Relaxed structures: TiO2

Films of TiO2 were cut with (001) or (100) faces. Each has the bulk's composition, and bare surfaces. The in-plane lattice was held at the bulk's, and all atoms relaxed.

The (100) surface of TiO2 (C2/m), 11.6 Å film, relaxed in PBEsol (VASP):
24
Lattice="3.7337 0 0 0 6.5371 0 0 0 24.3278" pbc="T T F"
O 0 3.427 6.442
Ti 1.867 3.599 6.993
O 0 0.626 7.718
O 1.867 5.175 7.703
Ti 1.867 0.433 8.141
O 1.867 2.515 8.511
O 1.867 0.412 9.971
Ti 1.867 2.496 10.389
O 0 2.343 10.832
O 1.867 4.297 10.808
Ti 1.867 5.905 11.554
O 0 6.184 12.037
O 1.867 1.563 12.29
Ti 0 1.841 12.774
O 0 3.45 13.52
O 1.867 5.404 13.495
Ti 0 5.251 13.939
O 0 0.798 14.357
O 0 5.232 15.817
Ti 0 0.777 16.187
O 1.867 0.584 16.609
O 0 2.572 16.625
Ti 0 4.147 17.335
O 1.867 4.32 17.886
